Relaxed structures: Al4GeO8

The amount of Zn in Al4GeO8 was varied, by putting it in place of one Al atom (4-fold site) in cells of 26 and 13 atoms. In each cell the atoms and the lattice relaxed.

Zn substituting for Al (4-fold site) in Al4GeO8 (C2/m), 12.5% Zn, spin-polarized, relaxed in PBE (Quantum ESPRESSO):
26
Lattice="0.0017 -5.9182 0.004 5.9994 -1.4812 0.0046 0.6946 1.4742 7.6572" pbc="T T T"
Ge 5.983 -4.442 0.049
Ge 5.955 -1.485 0.005
O 4.842 -5.913 0.622
O 4.814 -2.972 0.628
O 0.834 -2.97 1.703
O 0.814 0.003 1.657
Al 4.019 -5.918 2.224
Al 4.016 -2.965 2.229
O 3.059 -4.445 2.391
O 3.065 -1.48 2.387
Al 1.194 -4.452 2.803
Al 1.187 -1.472 2.793
O 5.292 -5.904 3.513
O 5.322 -2.984 3.489
O 1.401 -2.963 4.15
O 1.316 0 4.057
Al 5.516 -4.442 4.845
Al 5.522 -1.482 4.835
O 3.735 -4.337 5.286
O 3.734 -1.585 5.256
Al 2.675 -2.96 5.47
Zn 2.712 -0.003 5.464
O 5.876 -5.927 5.969
O 5.914 -2.953 5.976
O 1.797 -2.958 7.048
O 1.752 -0.014 7.149

Zn substituting for Al (4-fold site) in Al4GeO8 (C2/m), 25% Zn, spin-polarized, relaxed in PBE (Quantum ESPRESSO):
13
Lattice="0 -2.9425 0 -6.1032 1.4712 0.0184 -0.6785 1.4712 -7.6949" pbc="T T T"
Ge -0.739 1.471 -7.664
O -1.897 0 -7.06
O -5.968 0 -5.989
Al -2.709 0 -5.451
O -3.683 1.471 -5.28
Al -5.574 1.471 -4.885
O -1.398 0 -4.195
O -5.441 0 -3.594
Al -1.127 -1.471 -2.871
O -2.903 -1.471 -2.395
Zn -4.08 0 -2.162
O -0.792 0 -1.715
O -5.057 0 -0.492
